Tetragonal InCuHgSiS4 from first principles

This crystal was derived from AgCuHgSiS4 (I-4) by replacing Ag by In.

Structure relaxed by r2SCAN in a DFT program. Relaxed separately: the hybrid HSE06 and PBEsol.

Computing times, on virtual CPUs of a shared AMD EPYC server
Method | k-points | One run
r2SCAN | 10×10×10 | 3.2 min on 1 CPU
PBEsol | 10×10×10 | 2.1 min on 1 CPU
r2SCAN+SOC | 10×10×10 | 1.9 min on 4 CPUs
HSE06 | 10×10×10 | 99 s on 16 CPUs
HISS | 10×10×10 | 88 s on 16 CPUs
One run is the wall time to compute the 8-atom cell from scratch, at fixed geometry with those k-points, plus any analysis of its bands, orbitals and charges, which differs between methods.

The cell's proportions changed by 56% as it relaxed. A machine-learned potential finds that this structure, once disturbed, distorts and gains at least 144 meV per atom. The formation energy's elemental references include the S8 molecule. HSE06 tends to make a metal's bands too wide and its moments too large, so a GGA is often nearer to measurement. The density of states is a broadened average over interpolated bands, and can be 20% or more from the value at the Fermi level itself.

The crystal is tetragonal (I-4). Its primitive cell in extended XYZ format, in Å:
8
Lattice="-3.2257 3.2257 4.159 3.2257 -3.2257 4.159 3.2257 3.2257 -4.159" pbc="T T T"
Si 0 3.226 2.079
S 1.847 -1.144 5.085
S 2.082 1.378 -0.926
S 1.378 4.37 0.926
S 1.144 1.847 3.233
Cu 0 0 4.159
In 0 0 0
Hg 3.226 0 2.079

At 0 K, r2SCAN finds a vibration that is very soft or unstable, though PBEsol finds no imaginary vibration at the zone centre.

Property | Method and value
Formation energy (eV/atom) | r2SCAN gives −0.389, HSE06 gives −0.348, PBEsol gives −0.310
Volume per atom (Å³) | r2SCAN gives 21.64, HSE06 gives 22.55, PBEsol gives 20.58
Density of states at E_F (states/eV per atom) | r2SCAN gives 0.48, HSE06 gives 0.14, PBEsol gives 0.53
Highest phonon at Γ (cm⁻¹) | r2SCAN gives 504, PBEsol gives 495

It has no band gap in r2SCAN, and the states at the Fermi level are mainly S p and In s. It has none in HSE06 either.